Tetragonal FeP2F12 from first principles

The starting structure is that of MnAs2F12 (I-42d), with Mn replaced by Fe, and As replaced by P.

Method
VASP relaxed the atoms and the lattice in PBE+U, with PBE PAW potentials (F, P, Fe_pv), a 520 eV cutoff, Gaussian smearing of 0.05 eV, U = 5.3 eV on Fe d and 4×4×4 k-points along the computed cell's own vectors. r2SCAN was run once at that geometry, with no U, from the same starting spins. The spins are collinear and spin–orbit coupling is left out, so no moment has an orbital part. An atom's moment is the part within a sphere round it, so the atoms' moments needn't add up to the cell's. In a test, such moments on V to Ni lay typically 0.2 to 0.4 μB from measured ordered moments. In a test, a search of spin orders like the one below ended with antiparallel spins for three in four known antiferromagnets, and with parallel ones for seven in eight ferromagnets.

Computing times, on virtual CPUs of a shared server
Method | k-points | Work | Runs | Total CPU time
PBE+U (VASP) | 4×4×4 | 1 cell of 30 atoms, relaxed | 4 | 4.7 h
r2SCAN (VASP) | 4×4×4 | 1 cell of 30 atoms, fixed geometry | 1 | 2.9 h
A total includes any relaxation, mostly from another method's geometry, and further runs for band edges, spin states, other properties or references, whose cells and meshes can differ.

The PBE+U formation energy is against the pure elements, each relaxed by the same method but with no U on Fe. It includes the fitted corrections of Wang et al. (2021) that the Materials Project uses: −0.462 eV for each F and −2.256 eV for each Fe. In a test on known compounds, such values lay typically 0.05 eV per atom from measured enthalpies, and over 0.18 in one case of ten. It doesn't show whether the crystal is stable against other compounds.

Structure
The crystal is tetragonal (I-42d). Its 30-atom cell in fractional coordinates:
a, b, c = 9.082, 9.082, 9.082 Å; α, β, γ = 132.04°, 132.04°, 70.17°
F 0.3609 0.2494 0.194
F 0.0555 0.167 0.806
F 0.917 0.3055 0.306
F 0.833 0.6391 0.8885
F 0.7506 0.9445 0.1115
F 0.6945 0.0006 0.6115
F 0.152 0.7602 0.6852
F 0.2398 0.925 0.3918
F 0.5332 0.848 0.6082
F 0.598 0.7832 0.1082
F 0.675 0.4898 0.8918
F 0.075 0.4668 0.3148
F 0.2168 0.325 0.8148
F 0.5102 0.402 0.1852
F 0.8141 0.5935 0.3416
F 0.4065 0.748 0.2206
F 0.5274 0.1859 0.7794
F 0.9359 0.7774 0.2794
F 0.498 0.6565 0.7206
F 0.252 0.4726 0.6584
F 0.2226 0.502 0.1584
F 0.3435 0.0641 0.8416
F 0.9994 0.6109 0.694
F 0.3891 0.083 0.3885
P 0.28 0.28 0
P 0.72 0.72 0
P 0.47 0.97 0.5
P 0.03 0.53 0.5
Fe 0.25 0.75 0.5
Fe 0.5 0.5 0

Spin moments in μB, in the same order of atoms:
PBE+U: 0.00 0.00 0.00 0.00 0.00 0.00 0.01 0.01 0.01 0.01 0.01 0.01 0.01 0.01 0.01 0.01 0.01 0.01 0.01 0.01 0.01 0.01 0.00 0.00 0.00 0.00 0.00 0.00 3.81 3.81
r2SCAN: 0.00 0.00 0.00 0.00 0.00 0.00 0.02 0.02 0.02 0.02 0.02 0.02 0.02 0.02 0.02 0.02 0.02 0.02 0.02 0.02 0.02 0.02 0.00 0.00 0.00 0.00 0.00 0.00 3.75 3.75

Results
Property | Method and value
Net spin moment of the 30-atom cell | PBE+U gives 8.00 μB, r2SCAN gives 8.01 μB
Formation energy | PBE+U gives −2.839 eV/atom
Volume | PBE+U gives 13.50 Å³ per atom

In PBE+U the state given has parallel spins, and a gap at the computed k-points. Its spins started with sizes of 5 μB on Fe. The crystal was first relaxed from a start with parallel spins, and one other pattern of signs was then tried at that geometry. The first state is the one given. The other had antiparallel spins that cancel, and lay within 1 meV per atom of Fe of it, above or below. So small a difference leaves the true order open. The relaxation kept the symmetry of the atoms and their starting spins. Any distortions of under 0.02 Å were then averaged out.